Mo2TaNbO8 (Cmm2)

Mo2TaNbO8 was built from MoVO4 (P-421m; itself made from VO2 by substitution) by replacing V by Ta, then replacing 50% of the Ta by Nb in an ordered pattern.

VASP relaxed the cell in LDA, with PBE PAW potentials (O, Nb_sv, Mo_sv, Ta_pv), a 520 eV cutoff, Gaussian smearing of 0.1 eV. A copy was also relaxed with the machine-learned potential CHGNet 0.3.0.

Computing times, on virtual CPUs of a shared server
Method | k-points | One run
LDA (VASP) | 6×6×6 | 3.2 min on 2 CPUs
r2SCAN (VASP) | 6×6×6 | 4.8 min on 4 CPUs
CHGNet 0.3.0 | n/a | under 1 s on 1 CPU
One run is the wall time to compute the 12-atom cell from scratch, at fixed geometry with those k-points, plus any analysis of its bands, orbitals and charges, which differs between methods.

The density of states is a broadened average over interpolated bands, and can be 20% or more from the value at the Fermi level itself. The k-mesh alone can make changes of about 3% in the density of states, so its trend here is hardly resolved.

data_Mo2TaNbO8
_symmetry_space_group_name_H-M 'Cmm2'
_symmetry_Int_Tables_number 35
_cell_length_a 6.875
_cell_length_b 6.889
_cell_length_c 5.622
_cell_angle_alpha 90
_cell_angle_beta 90
_cell_angle_gamma 90
loop_
_atom_site_label
_atom_site_fract_x
_atom_site_fract_y
_atom_site_fract_z
O1 0.28 0 0.3851
O2 0 0.2084 0.1231
O3 0.2922 0 0.8747
O4 0 0.2166 0.6213
Nb1 0 0.5 0.1417
Ta1 0 0 0.8617
Mo1 0 0 0.38
Mo2 0 0.5 0.608

Method | Formation energy (eV/atom) | Volume per atom (Å³) | Bulk modulus (GPa) | Density of states within 0.4 eV of E_F (states/eV per atom)
LDA | −2.679 | 11.09 | n/a | 0.41
CHGNet 0.3.0 | n/a | 12.49 | 169 | n/a

It has no band gap in LDA, and the states at the Fermi level are mainly Mo d.

At 0 K, CHGNet 0.3.0 finds no imaginary vibration in a supercell of 48 atoms.